Relaxed structures: MgCd3S3Se

In MgCd3S3Se, one Cd atom in 12 (next to 3 S and 1 Se) was replaced by Cu or Bi. All runs used one cell of 32 atoms, in which the atoms and the lattice relaxed.

MgCd3S3Se (P1), relaxed in HSE06:
32
Lattice="5.6665 -2.0845 7.0967 6.925 6.253 0.0004 -1.2594 8.3381 7.0968" pbc="T T T"
Cd 0.041 0 0.047
Cd 3.17 2.084 1.782
S 5.683 6.253 2.229
Cd 6.347 4.169 3.518
Cd 6.347 8.338 3.518
S 1.918 2.084 4.036
S 8.843 4.169 4.037
S 1.918 6.253 4.036
Mg 2.407 4.169 5.298
Mg 9.332 6.253 5.298
Mg 2.407 8.338 5.298
Se 4.943 0 5.743
Se 4.942 4.169 5.743
Se 4.942 8.338 5.743
Cd 5.708 2.084 7.143
Cd 5.707 6.253 7.144
Cd 5.707 10.422 7.144
S 8.228 2.084 7.51
S 8.227 6.253 7.51
S 1.302 8.338 7.51
S 8.227 10.422 7.51
Cd 8.836 4.169 8.879
Cd 1.911 6.253 8.879
Cd 8.836 8.338 8.879
S 4.425 2.085 9.325
S 4.424 6.253 9.325
S 4.424 10.422 9.325
Cd 5.088 4.169 10.614
Cd 5.088 8.338 10.614
S 7.584 8.338 11.133
Mg 8.073 10.422 12.395
Se 10.608 10.422 12.84

MgCd3S3Se (P1), relaxed in PBEsol:
32
Lattice="5.6116 -2.0688 7.0352 6.8601 6.2054 -0.0015 -1.2502 8.2753 7.0379" pbc="T T T"
Cd 0.046 0 0.054
Cd 3.139 2.068 1.765
S 5.626 6.206 2.209
Cd 6.284 4.137 3.481
Cd 6.284 8.274 3.481
S 1.896 2.069 3.987
S 8.756 4.137 3.985
S 1.895 6.206 3.987
Mg 2.377 4.137 5.249
Mg 9.237 6.205 5.247
Mg 2.377 8.275 5.25
Se 4.905 0 5.696
Se 4.905 4.137 5.697
Se 4.905 8.275 5.697
Cd 5.657 2.069 7.089
Cd 5.656 6.206 7.089
Cd 5.656 10.343 7.09
S 8.149 2.068 7.458
S 8.148 6.206 7.458
S 1.287 8.275 7.46
S 8.148 10.343 7.459
Cd 8.75 4.137 8.801
Cd 1.889 6.206 8.803
Cd 8.75 8.274 8.801
S 4.377 2.069 9.246
S 4.377 6.206 9.247
S 4.376 10.344 9.247
Cd 5.035 4.138 10.518
Cd 5.035 8.275 10.518
S 7.506 8.275 11.023
Mg 7.988 10.343 12.285
Se 10.516 10.343 12.732

MgCd3S3Se (P1), relaxed in r2SCAN:
32
Lattice="5.6614 -2.0819 7.0855 6.9189 6.245 0.0003 -1.2586 8.3277 7.0858" pbc="T T T"
Cd 0.044 0 0.047
Cd 3.165 2.082 1.781
S 5.676 6.245 2.225
Cd 6.342 4.163 3.511
Cd 6.342 8.327 3.512
S 1.916 2.082 4.032
S 8.835 4.163 4.032
S 1.916 6.245 4.032
Mg 2.406 4.164 5.288
Mg 9.325 6.245 5.288
Mg 2.406 8.327 5.288
Se 4.936 0 5.733
Se 4.936 4.164 5.734
Se 4.935 8.327 5.734
Cd 5.706 2.082 7.133
Cd 5.705 6.245 7.133
Cd 5.705 10.409 7.133
S 8.222 2.082 7.497
S 8.222 6.245 7.497
S 1.302 8.328 7.497
S 8.222 10.409 7.498
Cd 8.826 4.163 8.866
Cd 1.907 6.246 8.866
Cd 8.826 8.327 8.867
S 4.419 2.082 9.31
S 4.418 6.246 9.31
S 4.418 10.409 9.31
Cd 5.084 4.164 10.597
Cd 5.084 8.327 10.597
S 7.577 8.327 11.117
Mg 8.067 10.409 12.374
Se 10.596 10.409 12.819

MgCd3S3Se (P1), relaxed in r2SCAN+rVV10:
32
Lattice="5.6376 -2.073 7.0529 6.8901 6.2181 0 -1.2538 8.292 7.0537" pbc="T T T"
Cd 0.047 0 0.047
Cd 3.152 2.073 1.774
S 5.652 6.218 2.214
Cd 6.316 4.145 3.495
Cd 6.315 8.291 3.495
S 1.908 2.073 4.013
S 8.799 4.145 4.013
S 1.908 6.219 4.013
Mg 2.394 4.146 5.263
Mg 9.284 6.218 5.263
Mg 2.393 8.291 5.263
Se 4.913 0 5.707
Se 4.913 4.146 5.707
Se 4.912 8.291 5.707
Cd 5.684 2.073 7.1
Cd 5.684 6.219 7.1
Cd 5.683 10.364 7.101
S 8.189 2.073 7.464
S 8.189 6.218 7.464
S 1.298 8.292 7.464
S 8.188 10.364 7.464
Cd 8.789 4.145 8.827
Cd 1.898 6.219 8.827
Cd 8.789 8.291 8.827
S 4.4 2.073 9.267
S 4.399 6.219 9.267
S 4.399 10.365 9.267
Cd 5.062 4.146 10.548
Cd 5.062 8.292 10.548
S 7.545 8.291 11.066
Mg 8.031 10.364 12.316
Se 10.55 10.364 12.76

Cu substituting for Cd (next to 3 S and 1 Se) in MgCd3S3Se (P1), 1 in 12, spin-polarized, relaxed in HSE06:
32
Lattice="5.6166 -2.087 6.9266 6.9161 6.2587 -0.0416 -1.2971 8.3416 6.9642" pbc="T T T"
Cd 3.204 2.06 1.763
S 5.679 6.269 2.098
Cd 6.316 4.201 3.425
Cd 6.307 8.345 3.422
S 8.806 4.167 3.916
S 1.9 6.254 3.936
S 1.883 2.101 3.965
Mg 9.298 6.26 5.112
Mg 2.335 8.383 5.128
Mg 2.38 4.187 5.197
Se 4.962 -0.009 5.374
Se 4.873 8.363 5.626
Se 4.908 4.223 5.652
Cd 5.678 2.043 6.888
Cd 5.657 6.311 7.068
Cd 5.662 10.408 7.081
S 8.184 2.041 7.312
S 8.191 6.26 7.304
S 1.257 8.349 7.343
S 8.188 10.462 7.346
Cd 8.775 4.153 8.628
Cd 1.913 6.294 8.724
Cd 8.765 8.349 8.671
S 4.374 2.069 9.066
S 4.412 6.357 9.289
S 4.404 10.33 9.293
Cu 4.992 8.34 10.316
Cd 5.022 4.139 10.388
S 7.348 8.333 10.788
Mg 7.947 10.371 12.054
Se 10.485 10.36 12.544
Cd 4.366 6.263 13.839

Cu substituting for Cd (next to 3 S and 1 Se) in MgCd3S3Se (P1), 1 in 12, spin-polarized, relaxed in PBEsol:
32
Lattice="5.5777 -2.0624 6.9343 6.8461 6.1755 -0.0265 -1.2474 8.2068 6.9278" pbc="T T T"
Cd 3.189 2.03 1.759
S 5.621 6.163 2.124
Cd 6.257 4.087 3.401
Cd 6.267 8.228 3.416
S 1.883 2.057 3.939
S 8.721 4.107 3.915
S 1.88 6.161 3.91
Mg 9.254 6.167 5.134
Mg 2.322 8.258 5.12
Mg 2.367 4.117 5.182
Se 4.981 -0.016 5.383
Se 4.895 4.137 5.639
Se 4.857 8.236 5.608
Cd 5.637 1.989 6.919
Cd 5.635 6.21 7.052
Cd 5.64 10.263 7.059
S 8.117 2.012 7.343
S 8.136 6.169 7.32
S 1.267 8.211 7.333
S 8.134 10.297 7.353
Cd 8.707 4.095 8.644
Cd 1.934 6.187 8.696
Cd 8.688 8.222 8.699
S 4.348 2.043 9.072
S 4.401 6.309 9.235
S 4.402 10.111 9.232
Cd 4.99 4.125 10.344
Cu 5.038 8.207 10.293
S 7.287 8.202 10.787
Mg 7.905 10.212 12.045
Se 10.439 10.218 12.528
Cd 4.363 6.177 13.841

Cu substituting for Cd (next to 3 S and 1 Se) in MgCd3S3Se (P1), 1 in 12, spin-polarized, relaxed in r2SCAN:
32
Lattice="5.6097 -2.0842 6.9063 6.9093 6.2487 -0.0432 -1.2957 8.326 6.9426" pbc="T T T"
Cd 3.207 2.054 1.759
S 5.67 6.259 2.089
Cd 6.304 4.182 3.399
Cd 6.303 8.331 3.413
S 8.792 4.159 3.903
S 1.891 6.243 3.925
S 1.882 2.097 3.955
Mg 9.297 6.248 5.093
Mg 2.328 8.369 5.109
Mg 2.378 4.18 5.18
Se 4.965 -0.011 5.351
Se 4.904 4.216 5.634
Se 4.861 8.35 5.609
Cd 5.674 2.033 6.865
Cd 5.657 6.303 7.048
Cd 5.661 10.391 7.065
S 8.176 2.035 7.291
S 8.187 6.251 7.281
S 1.254 8.332 7.321
S 8.183 10.444 7.325
Cd 8.76 4.145 8.603
Cd 1.918 6.284 8.7
Cd 8.748 8.334 8.658
S 4.365 2.064 9.037
S 4.41 6.368 9.262
S 4.4 10.287 9.268
Cd 5.008 4.143 10.342
Cu 5.007 8.325 10.286
S 7.32 8.318 10.761
Mg 7.935 10.351 12.013
Se 10.469 10.339 12.501
Cd 4.361 6.253 13.794

Cu substituting for Cd (next to 3 S and 1 Se) in MgCd3S3Se (P1), 1 in 12, spin-polarized, relaxed in r2SCAN+rVV10:
32
Lattice="5.5778 -2.0769 6.8556 6.8834 6.2275 -0.0536 -1.3022 8.2986 6.9034" pbc="T T T"
Cd 3.195 2.046 1.745
S 5.644 6.24 2.063
Cd 6.273 4.174 3.369
Cd 6.272 8.302 3.387
S 1.869 2.091 3.928
S 8.753 4.145 3.865
S 1.88 6.223 3.898
Mg 9.25 6.228 5.048
Mg 2.363 4.166 5.145
Mg 2.307 8.342 5.072
Se 4.932 -0.011 5.307
Se 4.877 4.204 5.595
Se 4.829 8.326 5.569
Cd 5.645 2.021 6.811
Cd 5.624 6.286 7.003
Cd 5.632 10.357 7.022
S 8.137 2.026 7.235
S 8.143 6.232 7.225
S 1.237 8.305 7.274
S 8.144 10.412 7.27
Cd 8.712 4.131 8.536
Cd 1.9 6.267 8.647
Cd 8.706 8.308 8.592
S 4.337 2.055 8.973
S 4.382 6.345 9.206
S 4.372 10.254 9.211
Cu 4.971 8.296 10.215
Cd 4.974 4.124 10.274
S 7.27 8.29 10.677
Mg 7.882 10.316 11.924
Se 10.406 10.3 12.409
Cd 4.321 6.234 13.699

Bi substituting for Cd (next to 3 S and 1 Se) in MgCd3S3Se (P1), 1 in 12, spin-polarized, relaxed in HSE06:
32
Lattice="5.7313 -2.0974 7.1336 6.9856 6.2944 0.016 -1.2517 8.3905 7.1165" pbc="T T T"
Cd 3.081 2.133 1.819
S 5.721 6.324 2.257
Cd 6.394 4.275 3.585
Cd 6.387 8.391 3.567
S 1.903 2.095 4.101
S 8.889 4.195 4.117
S 1.931 6.299 4.09
Mg 2.423 4.195 5.342
Mg 9.447 6.296 5.385
Mg 2.48 8.346 5.412
Se 4.995 0.003 5.704
Se 4.967 4.176 5.776
Se 5.016 8.355 5.821
Cd 5.745 2.049 7.131
Cd 5.759 10.5 7.141
Cd 5.749 -2.009 7.176
Cd 5.798 6.241 7.17
S 8.27 2.129 7.573
S 8.307 6.279 7.594
S 1.302 8.398 7.59
S 8.279 10.47 7.569
Cd 1.825 6.272 8.933
Cd 8.987 8.384 8.917
Cd 8.929 4.193 8.963
S 4.362 6.081 9.279
S 4.365 10.698 9.274
S 4.516 2.068 9.357
Bi 5.482 8.39 10.132
Cd 5.161 4.117 10.695
S 7.971 8.391 11.313
Mg 8.231 10.535 12.537
Se 10.771 10.541 12.937

Bi substituting for Cd (next to 3 S and 1 Se) in MgCd3S3Se (P1), 1 in 12, spin-polarized, relaxed in PBEsol:
32
Lattice="5.6883 -2.0859 7.0688 6.9225 6.2572 0.0237 -1.2291 8.3373 7.039" pbc="T T T"
Cd 3.044 2.123 1.805
S 5.675 6.296 2.22
Cd 6.334 8.338 3.531
Cd 6.339 4.277 3.557
S 1.915 6.254 4.032
S 1.886 2.082 4.059
S 8.808 4.174 4.081
Mg 2.4 4.172 5.292
Mg 9.376 6.259 5.323
Mg 2.46 8.28 5.354
Se 5.018 -0.001 5.584
Se 4.937 4.171 5.74
Se 4.986 8.302 5.773
Cd 5.715 2.044 7.046
Cd 5.726 -2.002 7.098
Cd 5.771 6.217 7.134
Cd 5.708 10.43 7.096
S 8.201 2.115 7.521
S 8.261 6.244 7.535
S 1.303 8.346 7.528
S 8.202 10.403 7.522
Cd 1.81 6.231 8.838
Cd 8.915 8.335 8.836
Cd 8.863 4.166 8.876
S 4.485 2.038 9.244
S 4.317 6.018 9.205
S 4.322 10.651 9.205
Bi 5.419 8.333 10.049
Cd 5.132 4.059 10.581
S 7.906 8.334 11.203
Mg 8.169 10.475 12.414
Se 10.701 10.465 12.821

Bi substituting for Cd (next to 3 S and 1 Se) in MgCd3S3Se (P1), 1 in 12, spin-polarized, relaxed in r2SCAN:
32
Lattice="5.7283 -2.0941 7.1273 6.9791 6.2855 0.0186 -1.2469 8.3776 7.1069" pbc="T T T"
Cd 3.068 2.132 1.825
S 5.717 6.317 2.254
Cd 6.39 4.271 3.584
Cd 6.38 8.379 3.567
S 1.899 2.091 4.104
S 8.881 4.188 4.123
S 1.93 6.292 4.088
Mg 2.422 4.191 5.337
Mg 9.444 6.286 5.381
Mg 2.481 8.333 5.408
Se 4.999 0.003 5.68
Se 4.959 4.17 5.771
Se 5.011 8.337 5.819
Cd 5.744 2.041 7.117
Cd 5.756 10.484 7.133
Cd 5.751 -1.996 7.168
Cd 5.803 6.226 7.168
S 8.264 2.128 7.568
S 8.31 6.268 7.588
S 1.305 8.387 7.583
S 8.273 10.456 7.563
Cd 1.818 6.264 8.926
Cd 8.982 8.374 8.912
Cd 8.925 4.185 8.96
S 4.517 2.063 9.342
S 4.351 6.061 9.267
S 4.355 10.692 9.261
Bi 5.493 8.377 10.099
Cd 5.161 4.107 10.684
S 7.978 8.379 11.31
Mg 8.231 10.52 12.528
Se 10.767 10.53 12.927

Bi substituting for Cd (next to 3 S and 1 Se) in MgCd3S3Se (P1), 1 in 12, spin-polarized, relaxed in r2SCAN+rVV10:
32
Lattice="5.7067 -2.0842 7.0941 6.9491 6.257 0.0218 -1.2382 8.3396 7.071" pbc="T T T"
Cd 3.049 2.123 1.825
S 5.696 6.289 2.241
Cd 6.365 4.254 3.569
Cd 6.35 8.341 3.555
S 1.887 2.082 4.092
S 8.842 4.169 4.112
S 1.921 6.265 4.07
Mg 2.408 4.175 5.314
Mg 9.411 6.258 5.357
Mg 2.469 8.293 5.386
Se 4.991 0.003 5.623
Se 4.935 4.153 5.744
Se 4.989 8.295 5.797
Cd 5.732 -1.977 7.128
Cd 5.725 2.029 7.073
Cd 5.79 6.193 7.138
Cd 5.73 10.437 7.101
S 8.229 2.119 7.539
S 8.236 10.409 7.534
S 8.286 6.238 7.557
S 1.302 8.351 7.552
Cd 8.893 4.164 8.923
Cd 1.809 6.237 8.887
Cd 8.95 8.338 8.873
S 4.33 6.03 9.223
S 4.333 10.645 9.221
S 4.505 2.051 9.29
Bi 5.488 8.338 10.034
Cd 5.143 4.085 10.631
S 7.958 8.341 11.264
Mg 8.201 10.473 12.473
Se 10.726 10.486 12.869
